Monoclinic PbSnSSe from first principles

PbSnSSe was derived from PbSnSSe (P2/m; itself made from PbS by substitution) by rearranging the S and Se atoms into a pattern of space group C2.

Structure relaxed by PBEsol in our DFT code. Relaxed separately: the machine-learned potential PET-OMAD-S.

Computing times, on virtual CPUs of a shared Intel Xeon (Granite Rapids) server
Method | k-points | One run
PBEsol (our DFT code) | 4×4×4 | 3.3 min on 2 CPUs
SCAN (VASP) | 4×4×4 | not given
HSE03 (our DFT code) | 2×2×2 | 6.9 min on 2 CPUs
PET-OMAD-S | n/a | under 1 s on 1 CPU
One run is the wall time to compute the 16-atom cell from scratch, at fixed geometry with those k-points, plus any analysis of its bands, orbitals and charges, which differs between methods.

The formation energy's elemental references include the S8 molecule.

The crystal is monoclinic (C2). Its primitive cell in POSCAR format:
PbSnSSe
1.0
0.0069 -8.3798 0.0003
7.2682 -4.1971 0.0017
-2.4199 -4.1878 6.8445
S Se Sn Pb
4 4 4 4
Direct
0.4926 0.2518 0.2635
0.9938 0.2429 0.2584
0.0061 0.7368 0.742
0.5073 0.2444 0.7369
0.5046 0.7461 0.7447
0.0058 0.2455 0.7415
0.4953 0.7508 0.2557
0.9941 0.7513 0.2588
0.4999 0.0112 0.5002
0.992 0.0118 0.4962
0.4999 0.4937 0.5002
0.0079 0.5038 0.5041
0.9942 0.0062 0.0062
0.4999 0.0067 0.0002
0.4999 0.496 0.0002
0.0056 0.5005 0.9941

Method | Formation energy (eV/atom) | Volume per atom (Å³)
PBEsol | −0.496 | 26.04
PET-OMAD-S | −0.489 | 26.12

It has no band gap in PBEsol.

At 0 K, PET-OMAD-S finds it unstable, with imaginary vibration at the zone centre (down to 31i cm⁻¹). In PBEsol another ordering, of space group P21/m, lies 5 meV/atom lower.